Relaxed structures: Cu2GaAlS4

The Al and Cu atoms of Cu2GaAlS4 were arranged in different patterns on the sites that they share. All patterns used one cell of 16 atoms with 6 of these sites, and the atoms and the lattice relaxed.

Cu2GaAlS4 (Fmm2), relaxed in HSE06 (VASP):
{"group": "Fmm2", "cell": {"a": 7.428, "b": 7.432, "c": 10.849}, "sites": [["Al", "4a", 0, 0, 0.5], ["Cu", "8b", 0.25, 0.25, 0.2501], ["Ga", "4a", 0, 0, 0], ["S", "8c", 0, 0.2477, 0.6228], ["S", "8d", 0.2476, 0, 0.3771]]}

Cu2GaAlS4 (started in Fmm2), relaxed in PBEsol (Quantum ESPRESSO) (doubtful: it relaxed to a cell whose proportions differ from the given one's by over 8%):
{"group": "I-42m", "cell": {"a": 5.231, "c": 10.581}, "sites": [["Al", "2a", 0, 0, 0], ["Cu", "4d", 0, 0.5, 0.25], ["Ga", "2b", 0, 0, 0.5], ["S", "8i", 0.2479, 0.2479, 0.8727]]}

Cu2GaAlS4 (Fmm2), relaxed in r2SCAN (VASP):
{"group": "Fmm2", "cell": {"a": 7.42, "b": 7.421, "c": 10.705}, "sites": [["Al", "4a", 0, 0, 0.5], ["Cu", "8b", 0.25, 0.25, 0.2501], ["Ga", "4a", 0, 0, 0.9999], ["S", "8c", 0, 0.2475, 0.625], ["S", "8d", 0.2475, 0, 0.375]]}

Cu2GaAlS4 (started in C2), relaxed in PBEsol (Quantum ESPRESSO) (doubtful: it relaxed to a cell whose proportions differ from the given one's by over 8%):
{"group": "I-4", "cell": {"a": 5.265, "c": 10.46}, "sites": [["Al", "2c", 0, 0.5, 0.25], ["Cu", "2b", 0, 0, 0.5], ["Cu", "2d", 0, 0.5, 0.75], ["Ga", "2a", 0, 0, 0], ["S", "8g", 0.2481, 0.2486, 0.374]]}

Cu2GaAlS4 (Ama2), relaxed in HSE06 (VASP):
{"group": "Ama2", "cell": {"a": 7.562, "b": 7.543, "c": 10.599}, "sites": [["Al", "4a", 0, 0, 0.9929], ["Cu", "4a", 0, 0, 0.5052], ["Cu", "4b", 0.25, 0.261, 0.2531], ["Ga", "4b", 0.25, 0.2212, 0.7503], ["S", "4b", 0.25, 0.4932, 0.6242], ["S", "4b", 0.25, 0.4966, 0.1203], ["S", "8c", 0.0044, 0.2494, 0.877]]}

Cu2GaAlS4 (Ama2), relaxed in PBEsol (Quantum ESPRESSO) (doubtful: it relaxed to a cell whose proportions differ from the given one's by over 8%):
{"group": "Ama2", "cell": {"a": 7.467, "b": 7.419, "c": 10.516}, "sites": [["Al", "4a", 0, 0, 0.9933], ["Cu", "4a", 0, 0, 0.5045], ["Cu", "4b", 0.25, 0.2598, 0.2527], ["Ga", "4b", 0.25, 0.2221, 0.7506], ["S", "4b", 0.25, 0.4928, 0.1183], ["S", "4b", 0.25, 0.4991, 0.6275], ["S", "8c", 0.0008, 0.2454, 0.3765]]}

Cu2GaAlS4 (Ama2), relaxed in r2SCAN (VASP):
{"group": "Ama2", "cell": {"a": 7.512, "b": 7.474, "c": 10.569}, "sites": [["Al", "4a", 0, 0, 0.9928], ["Cu", "4a", 0, 0, 0.5055], ["Cu", "4b", 0.25, 0.2593, 0.2527], ["Ga", "4b", 0.25, 0.2228, 0.7504], ["S", "4b", 0.25, 0.4948, 0.1199], ["S", "4b", 0.25, 0.4965, 0.625], ["S", "8c", 0.0016, 0.2522, 0.8769]]}

Cu2GaAlS4 (P1), relaxed in HSE06 (VASP):
16
Lattice="-2.6537 -2.6582 -5.3264 -2.6605 -2.668 5.3346 -5.3228 5.3346 -0.0015" pbc="T T T"
Cu -2.653 0.015 -2.589
S -4.017 -1.363 -1.279
S -6.634 1.372 -1.345
Ga -0.125 -0.037 -0.15
Al -2.639 -2.595 0.003
Cu -2.683 2.625 -0.009
Ga -5.203 0.014 0.167
S -1.332 -1.327 1.311
S -9.279 1.299 1.289
S -6.671 -1.316 1.356
S -3.965 1.361 1.376
Cu -2.697 -0.029 2.65
Cu -5.348 2.639 2.617
Al -7.914 0.026 2.66
S -3.984 -1.307 4.002
S -6.669 1.333 3.976

Cu2GaAlS4 (P1), relaxed in PBEsol (Quantum ESPRESSO) (doubtful: it relaxed to a cell whose proportions differ from the given one's by over 8%):
16
Lattice="-2.6201 -2.6249 -5.2501 -2.6381 -2.643 5.268 -5.2581 5.2677 0" pbc="T T T"
Cu -2.603 -0.006 -2.564
S -3.969 -1.342 -1.319
S -6.577 1.315 -1.34
Ga -0.133 -0.024 -0.144
Al -2.615 -2.564 0.005
Cu -2.659 2.608 0.004
Ga -5.145 0.007 0.157
S -6.581 -1.367 1.342
S -1.324 -1.305 1.343
S -9.2 1.297 1.307
S -3.899 1.36 1.377
Al -7.814 0.004 2.636
Cu -2.672 -0.031 2.626
Cu -5.289 2.604 2.588
S -3.983 -1.265 3.933
S -6.55 1.316 3.943

Cu2GaAlS4 (P1), relaxed in r2SCAN (VASP):
16
Lattice="-2.6374 -2.6405 -5.2898 -2.6503 -2.6558 5.3037 -5.289 5.2977 -0.0012" pbc="T T T"
Cu -2.63 0.01 -2.578
S -3.989 -1.354 -1.302
S -6.607 1.344 -1.344
Ga -0.127 -0.024 -0.139
Al -2.629 -2.58 0.005
Cu -2.671 2.614 -0.004
Ga -5.177 0.008 0.155
S -6.629 -1.341 1.349
S -1.328 -1.321 1.326
S -9.235 1.298 1.302
S -3.932 1.355 1.374
Cu -2.682 -0.031 2.637
Cu -5.316 2.612 2.609
Al -7.864 0.011 2.651
S -3.983 -1.286 3.969
S -6.613 1.32 3.962
